Relaxed structures: PtCoO2

In PtCoO2, one Co atom in 7 was replaced by Cd, Sn or Te. All runs used one cell of 28 atoms, in which the atoms and the lattice relaxed.

Cd substituting for Co in PtCoO2 (R-3m), 1 in 7, relaxed in r2SCAN:
{"group": "R-3", "cell": {"a": 7.586, "c": 17.983}, "sites": [["Cd", "3a", 0, 0, 0], ["Co", "18f", 0.0425, 0.2312, 0.6664], ["O", "6c", 0, 0, 0.3881], ["O", "18f", 0.0453, 0.2365, 0.2795], ["O", "18f", 0.0529, 0.2704, 0.0579], ["Pt", "3b", 0, 0, 0.5], ["Pt", "18f", 0.046, 0.249, 0.1679]]}

Cd substituting for Co in PtCoO2 (R-3m), 1 in 7, relaxed in PBEsol:
{"group": "R-3", "cell": {"a": 7.554, "c": 17.886}, "sites": [["Cd", "3a", 0, 0, 0], ["Co", "18f", 0.0425, 0.231, 0.6665], ["O", "6c", 0, 0, 0.3881], ["O", "18f", 0.0458, 0.2367, 0.2793], ["O", "18f", 0.0531, 0.2709, 0.058], ["Pt", "3b", 0, 0, 0.5], ["Pt", "18f", 0.0465, 0.2483, 0.1679]]}

Cd substituting for Co in PtCoO2 (R-3m), 1 in 7, relaxed in r2SCAN+rVV10:
{"group": "R-3", "cell": {"a": 7.55, "c": 17.965}, "sites": [["Cd", "3a", 0, 0, 0], ["Co", "18f", 0.0425, 0.2313, 0.6664], ["O", "6c", 0, 0, 0.3882], ["O", "18f", 0.0452, 0.2363, 0.2795], ["O", "18f", 0.053, 0.2705, 0.0581], ["Pt", "3b", 0, 0, 0.5], ["Pt", "18f", 0.0461, 0.2482, 0.1679]]}

Sn substituting for Co in PtCoO2 (R-3m), 1 in 7, relaxed in r2SCAN:
{"group": "R-3", "cell": {"a": 7.6, "c": 17.957}, "sites": [["Co", "18f", 0.0426, 0.2312, 0.6664], ["O", "6c", 0, 0, 0.3879], ["O", "18f", 0.0466, 0.2369, 0.2797], ["O", "18f", 0.0506, 0.2538, 0.0562], ["Pt", "3b", 0, 0, 0.5], ["Pt", "18f", 0.048, 0.2423, 0.1687], ["Sn", "3a", 0, 0, 0]]}

Sn substituting for Co in PtCoO2 (R-3m), 1 in 7, relaxed in PBEsol:
{"group": "R-3", "cell": {"a": 7.563, "c": 17.883}, "sites": [["Co", "18f", 0.0424, 0.8115, 0.6664], ["O", "6c", 0, 0, 0.3882], ["O", "18f", 0.0466, 0.8096, 0.2796], ["O", "18f", 0.0508, 0.7949, 0.0567], ["Pt", "3b", 0, 0, 0.5], ["Pt", "18f", 0.0481, 0.8054, 0.1689], ["Sn", "3a", 0, 0, 0]]}

Sn substituting for Co in PtCoO2 (R-3m), 1 in 7, relaxed in r2SCAN+rVV10:
{"group": "R-3", "cell": {"a": 7.567, "c": 17.933}, "sites": [["Co", "18f", 0.0425, 0.2312, 0.6664], ["O", "6c", 0, 0, 0.3881], ["O", "18f", 0.0465, 0.2368, 0.2796], ["O", "18f", 0.0506, 0.254, 0.0563], ["Pt", "3b", 0, 0, 0.5], ["Pt", "18f", 0.048, 0.2423, 0.1687], ["Sn", "3a", 0, 0, 0]]}

Te substituting for Co in PtCoO2 (R-3m), 1 in 7, relaxed in r2SCAN:
{"group": "R-3", "cell": {"a": 7.65, "c": 18.02}, "sites": [["Co", "18f", 0.0408, 0.2289, 0.6663], ["O", "6c", 0, 0, 0.3881], ["O", "18f", 0.0458, 0.2363, 0.28], ["O", "18f", 0.0523, 0.2643, 0.0578], ["Pt", "3b", 0, 0, 0.5], ["Pt", "18f", 0.0473, 0.2444, 0.1693], ["Te", "3a", 0, 0, 0]]}

Te substituting for Co in PtCoO2 (R-3m), 1 in 7, relaxed in PBEsol:
{"group": "R-3", "cell": {"a": 7.597, "c": 17.976}, "sites": [["Co", "18f", 0.0412, 0.8119, 0.6662], ["O", "6c", 0, 0, 0.3885], ["O", "18f", 0.046, 0.8096, 0.2799], ["O", "18f", 0.0518, 0.788, 0.0586], ["Pt", "3b", 0, 0, 0.5], ["Pt", "18f", 0.0473, 0.8032, 0.1697], ["Te", "3a", 0, 0, 0]]}

Te substituting for Co in PtCoO2 (R-3m), 1 in 7, relaxed in r2SCAN+rVV10:
{"group": "R-3", "cell": {"a": 7.615, "c": 18.0}, "sites": [["Co", "18f", 0.0408, 0.2289, 0.6663], ["O", "6c", 0, 0, 0.3883], ["O", "18f", 0.0457, 0.2361, 0.2799], ["O", "18f", 0.0523, 0.2646, 0.058], ["Pt", "3b", 0, 0, 0.5], ["Pt", "18f", 0.0473, 0.2441, 0.1693], ["Te", "3a", 0, 0, 0]]}
